Ba2NaAg3O4 (C2/m)

This crystal was derived from BaAg2O2 (I41/amd) by replacing 25% of the Ag by Cu in an ordered pattern, then replacing Cu by Na.

Method
r2SCAN: meta-GGA DFT (VASP), gave the structure
HSEsol: hybrid DFT (VASP), at the r2SCAN geometry
PBEsol: plane-wave DFT (Quantum ESPRESSO), relaxed for itself

Computing times, on virtual CPUs of a shared Intel Xeon server
Method | k-points | One run
r2SCAN (VASP) | 7×7×7 | not given
PBEsol (Quantum ESPRESSO) | 7×7×7 | 2.5 min on 16 CPUs
MS2 (VASP) | 7×7×7 | not given
HSEsol (VASP) | 4×4×4 | not given
One run is the wall time to compute the 10-atom cell from scratch, at fixed geometry with those k-points, plus any analysis of its bands, orbitals and charges, which differs between methods.

An atom moved by 0.8 Å as the cell relaxed, so its bonds may not be those that it was built with. The cell's proportions changed by 26% as it relaxed.

Structure
The crystal is monoclinic (C2/m). Its primitive cell in POSCAR format:
Ba2NaAg3O4
1.0
-2.7941 3.0056 -5.3187
2.7941 6.2135 0.5811
2.7941 -6.2135 -0.5811
O Na Ag Ba
4 1 3 2
Direct
0.1135 0.5057 0.6078
0.2396 0.2523 0.9873
0.6365 0.7443 0.8922
0.5104 0.9977 0.5127
0.375 0.125 0.25
0.875 0.125 0.25
0.875 0.625 0.75
0.875 0.125 0.75
0.4937 0.5003 0.9934
0.2563 0.7497 0.5066

Ba has 5 O at 2.57 to 2.80 Å.

Stability
At 0 K, the machine-learned potential MACE-MPA-0 finds it unstable, with imaginary vibration at the zone centre (down to 40i cm⁻¹).

Properties
Property | r2SCAN | HSEsol | PBEsol
Band gap (eV) | 2.04 | 2.90 | 1.68
Formation energy (eV/atom) | −1.474 | n/a | −1.313
Volume per atom (Å³) | 19.44 | n/a | 19.16
Harmonic-mean electron mass (m_e) | 0.854 | n/a | 0.919
Harmonic-mean hole mass (m_e) | 0.79 | n/a | 0.71

In r2SCAN the gap is direct; the valence edge is mainly Ag d and O p; the conduction edge is mainly Ag d and O p.